Crystal record: KTlGeCl5Br (Imm2)

This crystal was built from Rb2GeCl5Br (I4mm) by replacing 50% of the Rb by Tl in an ordered pattern, then replacing Rb by K.

We optimised the atoms and lattice with plane-wave r2SCAN in our DFT code, keeping the symmetry. We then ran the hybrid HSE06 (VASP) on the result. For comparison we relaxed it with PBEsol (our DFT code).

Computing times, on virtual CPUs of a shared AMD EPYC server
Method | k-points | One run
r2SCAN (our DFT code) | 5×5×5 | 96 s on 1 CPU
PBEsol (our DFT code) | 5×5×5 | 50 s on 1 CPU
MVS (VASP) | 5×5×5 | not given
rSCAN (GPAW) | 5×5×5 | not given
HSE06 (VASP) | 3×3×3 | not given
DD-RSH-CAM (our DFT code) | 3×3×3 | 2.2 min on 1 CPU
One run is the wall time to compute the 9-atom cell from scratch, at fixed geometry with those k-points, plus any analysis of its bands, orbitals and charges, which differs between methods. One run of DD-RSH-CAM (our DFT code) leaves out the run for its permittivity.

Spin-orbit coupling is left out of the properties listed below, though the crystal holds Tl. The formation energy's elemental references include the Br2 molecule.

Band gap (eV): r2SCAN gives 1.91, HSE06 gives 2.70, PBEsol gives 1.38
Formation energy (eV/atom): r2SCAN gives −1.316, PBEsol gives −1.173
Volume per atom (Å³): r2SCAN gives 27.10, PBEsol gives 26.13
Harmonic-mean electron mass (m_e): r2SCAN gives 0.463, PBEsol gives 0.403
Mean electronic permittivity: r2SCAN gives 3.39, PBEsol gives 3.82
Highest TO phonon at Γ (cm⁻¹): r2SCAN gives 306, PBEsol gives 303

In r2SCAN the gap is nearly direct; the valence edge is mainly Br p and Cl p; the conduction edge is mainly Cl p and Ge s. The hybrid DD-RSH-CAM in our DFT code disagrees on the band gap, giving 3.98 eV.

At 0 K, r2SCAN finds a vibration that is very soft or unstable, though local-orbital rev-vdW-DF2 in the program CP2K finds no imaginary vibration at the zone centre.

Orthorhombic, Imm2 (No. 44), with a = 6.976 Å, b = 6.995 Å, c = 9.994 Å
Cl 2a (0, 0, 0.017), 8e (0.234, 0.233, 0.249)
Ge 2a (0, 0, 0.248)
Br 2a (0, 0, 0.497)
Tl 2b (0, 1/2, 0.002)
K 2b (1/2, 0, 0.001)

Ge has 1 Br at 2.48 and 5 Cl at 2.31 Å.